Relaxed structures: Sn3Ge3N8

In Sn3Ge3N8, one Ge atom in 6 (4-fold site) was replaced by Al, Cr or In. All runs used one cell of 28 atoms, in which the atoms and the lattice relaxed.

Al substituting for Ge (4-fold site) in Sn3Ge3N8 (R-3m), 1 in 6, spin-polarized, relaxed in PBEsol (VASP):
28
Lattice="-6.1183 0 0 3.0591 -5.2986 0 -3.0591 -1.7662 10.0079" pbc="T T T"
Ge -3.059 -1.766 0.6
N -3.059 -3.611 1.199
N -4.657 -0.844 1.199
N -1.461 -0.844 1.199
N 0 -3.532 1.315
Sn -1.523 -4.411 2.488
Sn 1.523 -4.411 2.488
Sn 0 -1.774 2.488
N -3.059 -5.299 3.707
N 0 -5.22 3.809
N -4.657 -2.689 3.809
N -1.461 -2.689 3.809
Ge -3.059 -1.766 4.413
Ge -6.118 -3.532 5.006
Ge -3.059 -5.299 5.595
N -4.664 -4.372 6.207
N -1.455 -4.372 6.207
N -6.118 -1.853 6.207
N -3.059 -1.766 6.276
Sn 0 -5.312 7.525
Sn -4.578 -2.643 7.525
Sn -1.541 -2.643 7.525
N -6.118 -3.532 8.724
N -4.67 -6.229 8.809
N -1.448 -6.229 8.809
N -3.059 -3.439 8.809
Al -3.059 -5.299 9.415
Ge -3.059 -1.766 9.951

Al substituting for Ge (4-fold site) in Sn3Ge3N8 (R-3m), 1 in 6, spin-polarized, relaxed in r2SCAN (VASP) (doubtful):
28
Lattice="-6.1233 0 0 3.0616 -5.3029 0 -3.0616 -1.7676 10.0077" pbc="T T T"
Ge -3.062 -1.768 0.597
N -3.062 -3.616 1.202
N -4.663 -0.843 1.202
N -1.461 -0.843 1.202
N 0 -3.535 1.315
Sn -1.523 -4.415 2.488
Sn 1.523 -4.415 2.488
Sn 0 -1.776 2.488
N -3.062 -5.303 3.7
N 0 -5.221 3.806
N -4.663 -2.692 3.806
N -1.46 -2.692 3.806
Ge -3.062 -1.768 4.414
Ge -6.123 -3.535 5.006
Ge -3.062 -5.303 5.595
N -4.669 -4.375 6.21
N -1.454 -4.375 6.21
N -6.123 -1.856 6.21
N -3.062 -1.768 6.285
Sn 0 -5.316 7.525
Sn -4.581 -2.645 7.525
Sn -1.542 -2.645 7.525
N -6.123 -3.535 8.716
N -4.671 -6.232 8.808
N -1.452 -6.232 8.808
N -3.062 -3.445 8.808
Al -3.062 -5.303 9.419
Ge -3.062 -1.768 9.952

Cr substituting for Ge (4-fold site) in Sn3Ge3N8 (R-3m), 1 in 6, spin-polarized, relaxed in PBEsol (VASP):
28
Lattice="-6.1293 0 0 3.0646 -5.3081 0 -3.0646 -1.7694 9.9545" pbc="T T T"
Ge -6.129 0 0.002
Ge -3.065 -1.769 0.593
N -3.065 -3.619 1.199
N 0 -3.539 1.236
N -4.666 -0.845 1.199
N -1.463 -0.845 1.199
Sn -1.532 -4.423 2.485
Sn 1.532 -4.423 2.485
Sn 0 -1.77 2.485
N -3.065 -5.308 3.692
N 0 -5.225 3.782
N -4.669 -2.696 3.782
N -1.46 -2.696 3.782
Ge -3.065 -1.769 4.379
Ge -6.129 -3.539 4.98
Ge -3.065 -5.308 5.571
N -4.669 -4.382 6.174
N -1.46 -4.382 6.174
N -6.129 -1.853 6.174
N -3.065 -1.769 6.262
Sn -6.129 -5.309 7.469
Sn -7.662 -2.654 7.469
Sn -4.596 -2.654 7.469
N -6.129 -3.539 8.668
N -4.645 -6.22 8.779
N -1.485 -6.22 8.779
N -3.065 -3.484 8.779
Cr -3.065 -5.308 9.339

Cr substituting for Ge (4-fold site) in Sn3Ge3N8 (R-3m), 1 in 6, spin-polarized, relaxed in r2SCAN (VASP):
28
Lattice="-6.1344 0 0 3.0672 -5.3125 0 -3.0672 -1.7708 9.9679" pbc="T T T"
Ge -3.067 -1.771 0.589
N -3.067 -3.624 1.203
N -4.672 -0.844 1.203
N -1.463 -0.844 1.203
N 0 -3.542 1.269
Sn -1.533 -4.427 2.487
Sn 1.533 -4.427 2.487
Sn 0 -1.771 2.487
N -3.067 -5.313 3.688
N 0 -5.228 3.786
N -4.674 -2.699 3.786
N -1.46 -2.699 3.786
Ge -3.067 -1.771 4.391
Ge 0 -3.542 4.985
Ge -3.067 -5.313 5.571
N -4.674 -4.385 6.185
N -1.46 -4.385 6.185
N -6.134 -1.856 6.185
N -3.067 -1.771 6.276
Sn -6.134 -5.314 7.479
Sn -7.669 -2.656 7.479
Sn -4.6 -2.656 7.479
N -6.134 -3.542 8.672
N -4.668 -6.237 8.784
N -1.466 -6.237 8.784
N -3.067 -3.464 8.784
Cr -3.067 -5.313 9.359
Ge -3.067 -1.771 9.964

In substituting for Ge (4-fold site) in Sn3Ge3N8 (R-3m), 1 in 6, spin-polarized, relaxed in PBEsol (VASP):
28
Lattice="-6.1839 0 0 3.092 -5.3554 0 -3.092 -1.7851 10.0943" pbc="T T T"
Ge -3.092 -1.785 0.605
N -3.092 -3.657 1.212
N -4.713 -0.849 1.212
N -1.471 -0.849 1.212
N 0 -3.57 1.494
Sn -4.634 -4.465 2.544
Sn -1.549 -4.465 2.544
Sn -6.184 -1.781 2.544
N -3.092 -5.355 3.753
N 0 -5.283 3.856
N -4.701 -2.714 3.856
N -1.483 -2.714 3.856
Ge -3.092 -1.785 4.455
Ge 0 -3.57 5.033
Ge -3.092 -5.355 5.643
N -4.708 -4.422 6.26
N -1.476 -4.422 6.26
N -6.184 -1.866 6.26
N -3.092 -1.785 6.309
Sn 0 -5.37 7.547
Sn -4.626 -2.671 7.547
Sn -1.558 -2.671 7.547
N -4.819 -6.352 8.835
N -1.365 -6.352 8.835
N -6.184 -3.57 8.782
N -3.092 -3.361 8.835
In -3.092 -5.355 9.5
Ge -3.092 -1.785 10.032

In substituting for Ge (4-fold site) in Sn3Ge3N8 (R-3m), 1 in 6, spin-polarized, relaxed in r2SCAN (VASP):
28
Lattice="-6.1903 0 0 3.0952 -5.361 0 -3.0952 -1.787 10.0986" pbc="T T T"
Ge -3.095 -1.787 0.607
N -3.095 -3.663 1.216
N -4.719 -0.849 1.216
N -1.471 -0.849 1.216
N 0 -3.574 1.501
Sn -4.64 -4.469 2.546
Sn -1.55 -4.469 2.546
Sn -6.19 -1.784 2.546
N -3.095 -5.361 3.747
N 0 -5.286 3.856
N -4.708 -2.718 3.856
N -1.483 -2.718 3.856
Ge -3.095 -1.787 4.455
Ge 0 -3.574 5.033
Ge -3.095 -5.361 5.642
N -4.714 -4.426 6.266
N -1.476 -4.426 6.266
N -6.19 -1.869 6.266
N -3.095 -1.787 6.317
Sn 0 -5.377 7.547
Sn -4.629 -2.673 7.547
Sn -1.561 -2.673 7.547
N -4.824 -6.359 8.835
N -1.367 -6.359 8.835
N -6.19 -3.574 8.779
N -3.095 -3.365 8.835
In -3.095 -5.361 9.512
Ge -3.095 -1.787 10.04
